Relaxed structures: Ge2BiSbTe5

One point defect at a time was put into Ge2BiSbTe5: Te vacancy (site 4 of 5); Sb-on-Bi antisite. The perfect cell has 36 atoms. Its lattice was held, and the atoms relaxed.

Ge2BiSbTe5 (Cm), relaxed in PBEsol:
{"group": "Cm", "cell": {"a": 13.449, "b": 6.059, "c": 9.514, "beta": 134.61}, "sites": [["Bi", "2a", 0.3102, 0, 0.2027], ["Ge", "2a", 0.0819, 0, 0.365], ["Ge", "2a", 0.4883, 0, 0.9815], ["Sb", "2a", 0.1817, 0.5, 0.7904], ["Te", "2a", 0.0005, 0, 0.0076], ["Te", "2a", 0.1161, 0.5, 0.4151], ["Te", "2a", 0.2108, 0, 0.8015], ["Te", "2a", 0.3107, 0.5, 0.2196], ["Te", "2a", 0.3998, 0, 0.6166]]}

A neutral Te vacancy (site 4 of 5) in Ge2BiSbTe5 (Cm), 36-atom cell, relaxed in PBEsol:
35
Lattice="6.7555 6.0588 6.6989 6.7555 -6.0588 6.6989 6.7912 -6.0588 -6.7503" pbc="T T T"
Te 8.085 -6.059 -2.791
Bi 8.238 -3.03 -2.69
Te 10.925 -9.395 -1.159
Te 10.925 -2.722 -1.159
Te 0.109 0 0.004
Te 6.774 -3.06 0.074
Ge 6.588 0 0.124
Ge 13.482 -9.067 0.172
Ge 13.482 -3.051 0.172
Te 9.522 -6.059 1.035
Ge 2.638 0 1.097
Ge 9.225 -3.199 1.336
Te 12.17 -9.072 2.627
Sb 12.312 -6.059 2.564
Te 12.17 -3.046 2.627
Te 5.402 0 2.649
Sb 12.162 0 2.801
Sb 5.365 -3.053 2.97
Bi 8.396 0 3.195
Bi 8.226 -6.059 3.836
Te 14.961 -6.059 3.93
Te 8.174 -2.966 4.039
Bi 14.993 -3.029 4.009
Te 8.174 2.966 4.039
Te 10.813 0 5.343
Te 10.934 -6.059 5.395
Te 6.791 0 6.659
Ge 13.306 0 6.663
Te 13.53 -2.999 6.773
Te 9.508 -3.02 7.966
Ge 15.98 -2.86 8.035
Ge 9.258 0 7.98
Te 9.508 3.02 7.966
Te 12.165 0 9.232
Sb 12.12 -3.005 9.669

A neutral Sb-on-Bi antisite in Ge2BiSbTe5 (Cm), 36-atom cell, relaxed in PBEsol:
36
Lattice="6.7555 6.0588 6.6989 6.7555 -6.0588 6.6989 6.7912 -6.0588 -6.7503" pbc="T T T"
Bi 8.158 -3.03 -2.834
Te 8.275 -6.059 -2.73
Te 10.954 -9.15 -1.259
Te 10.954 -2.967 -1.259
Ge 13.427 -9.08 -0.011
Te 6.822 -3.031 0.02
Ge 13.427 -3.038 -0.011
Ge 6.649 0 -0.013
Te 0.072 0 0.052
Te 9.576 -6.059 1.189
Ge 9.236 -3.038 1.326
Ge 2.487 0 1.35
Te 9.546 0 1.252
Te 12.197 -9.087 2.513
Te 12.197 -3.031 2.513
Te 5.47 0 2.556
Sb 12.13 -6.059 2.793
Sb 12.117 0 2.827
Sb 5.35 -3.032 2.866
Bi 8.141 -6.059 3.881
Bi 14.913 -3.028 3.865
Sb 8.125 0 3.856
Te 15.021 -6.059 3.962
Te 8.243 -2.992 3.994
Te 8.243 2.992 3.994
Te 10.944 -6.059 5.435
Te 10.894 0 5.434
Te 13.578 -3.028 6.719
Te 6.817 0 6.701
Ge 13.364 0 6.679
Te 9.567 -3.032 7.922
Te 9.567 3.032 7.922
Ge 15.991 -3.021 8.025
Ge 9.223 0 8.025
Te 12.181 0 9.227
Sb 12.105 -3.026 9.565
